Relaxed structures: ZrGeTe

In ZrGeTe, one Te atom in 8 was replaced by P, Se or Br. All runs used one cell of 24 atoms, in which the atoms and the lattice relaxed.

ZrGeTe (P4/nmm), relaxed in PBE (Quantum ESPRESSO):
{"group": "P4/nmm", "origin": 2, "cell": {"a": 3.893, "c": 8.706}, "sites": [["Ge", "2a", 0.25, 0.75, 0], ["Te", "2c", 0.25, 0.25, 0.621], ["Zr", "2c", 0.25, 0.25, 0.2467]]}

P substituting for Te in ZrGeTe (P4/nmm), 1 in 8, relaxed in PBE (Quantum ESPRESSO) (doubtful):
{"group": "I4mm", "cell": {"a": 7.703, "c": 17.495}, "sites": [["Ge", "8d", 0, 0.2492, 0.7483], ["Ge", "8d", 0, 0.2507, 0.2538], ["P", "2a", 0, 0, 0.9164], ["Te", "2a", 0, 0, 0.4392], ["Te", "4b", 0, 0.5, 0.4398], ["Te", "8c", 0.2448, 0.2448, 0.0607], ["Zr", "2a", 0, 0, 0.1328], ["Zr", "2a", 0, 0, 0.6239], ["Zr", "4b", 0, 0.5, 0.1281], ["Zr", "8c", 0.2382, 0.2382, 0.8753]]}

P substituting for Te in ZrGeTe (P4/nmm), 1 in 8, relaxed in LDA (our DFT code):
{"group": "I4mm", "cell": {"a": 7.558, "c": 17.0}, "sites": [["Ge", "8d", 0, 0.2492, 0.7486], ["Ge", "8d", 0, 0.2504, 0.2533], ["P", "2a", 0, 0, 0.9216], ["Te", "2a", 0, 0, 0.4391], ["Te", "4b", 0, 0.5, 0.4402], ["Te", "8c", 0.2452, 0.2452, 0.0598], ["Zr", "2a", 0, 0, 0.1304], ["Zr", "2a", 0, 0, 0.6232], ["Zr", "4b", 0, 0.5, 0.127], ["Zr", "8c", 0.2391, 0.2391, 0.8761]]}

Se substituting for Te in ZrGeTe (P4/nmm), 1 in 8, relaxed in PBE (Quantum ESPRESSO) (doubtful):
{"group": "I4mm", "cell": {"a": 7.709, "c": 17.595}, "sites": [["Ge", "8d", 0, 0.2495, 0.7489], ["Ge", "8d", 0, 0.2502, 0.2522], ["Se", "2a", 0, 0, 0.9291], ["Te", "2a", 0, 0, 0.4382], ["Te", "4b", 0, 0.5, 0.4394], ["Te", "8c", 0.2468, 0.2468, 0.061], ["Zr", "2a", 0, 0, 0.1308], ["Zr", "2a", 0, 0, 0.6249], ["Zr", "4b", 0, 0.5, 0.1283], ["Zr", "8c", 0.2437, 0.2437, 0.8734]]}

Se substituting for Te in ZrGeTe (P4/nmm), 1 in 8, relaxed in LDA (our DFT code):
{"group": "I4mm", "cell": {"a": 7.562, "c": 17.107}, "sites": [["Ge", "8d", 0, 0.2494, 0.7489], ["Ge", "8d", 0, 0.2502, 0.2521], ["Se", "2a", 0, 0, 0.9312], ["Te", "2a", 0, 0, 0.4387], ["Te", "4b", 0, 0.5, 0.4401], ["Te", "8c", 0.2469, 0.2469, 0.0601], ["Zr", "2a", 0, 0, 0.1293], ["Zr", "2a", 0, 0, 0.6239], ["Zr", "4b", 0, 0.5, 0.1272], ["Zr", "8c", 0.2437, 0.2437, 0.8744]]}

Br substituting for Te in ZrGeTe (P4/nmm), 1 in 8, relaxed in PBE (Quantum ESPRESSO):
{"group": "I4mm", "cell": {"a": 7.731, "c": 17.621}, "sites": [["Br", "2a", 0, 0, 0.9291], ["Ge", "8d", 0, 0.2498, 0.7495], ["Ge", "8d", 0, 0.2499, 0.2517], ["Te", "2a", 0, 0, 0.4385], ["Te", "4b", 0, 0.5, 0.4392], ["Te", "8c", 0.2468, 0.2468, 0.0615], ["Zr", "2a", 0, 0, 0.1319], ["Zr", "2a", 0, 0, 0.6262], ["Zr", "4b", 0, 0.5, 0.1292], ["Zr", "8c", 0.2499, 0.2499, 0.8717]]}

Br substituting for Te in ZrGeTe (P4/nmm), 1 in 8, relaxed in LDA (our DFT code):
{"group": "I4mm", "cell": {"a": 7.572, "c": 17.177}, "sites": [["Br", "2a", 0, 0, 0.9298], ["Ge", "8d", 0, 0.2495, 0.7493], ["Ge", "8d", 0, 0.2501, 0.2519], ["Te", "2a", 0, 0, 0.4387], ["Te", "4b", 0, 0.5, 0.4399], ["Te", "8c", 0.2465, 0.2465, 0.0607], ["Zr", "2a", 0, 0, 0.1311], ["Zr", "2a", 0, 0, 0.625], ["Zr", "4b", 0, 0.5, 0.1284], ["Zr", "8c", 0.2486, 0.2486, 0.8727]]}
